Relaxed structures: TiO2

In TiO2 at 2 GPa, every Ti atom was replaced by Sn or Hf. Each began in the structure of TiO2, and the atoms and the lattice relaxed at 2 GPa within its symmetry.

SnO2 (P42/nmc), at 2 GPa, relaxed in PBE (GPAW):
{"group": "P4_2/nmc", "origin": 2, "cell": {"a": 3.575, "c": 5.466}, "sites": [["O", "4d", 0.25, 0.25, 0.071], ["Sn", "2b", 0.25, 0.75, 0.75]]}

HfO2 (P42/nmc), at 2 GPa, relaxed in PBE (GPAW) (doubtful):
{"group": "P4_2/nmc", "origin": 2, "cell": {"a": 3.596, "c": 5.2}, "sites": [["Hf", "2b", 0.25, 0.75, 0.75], ["O", "4d", 0.25, 0.25, 0.0484]]}
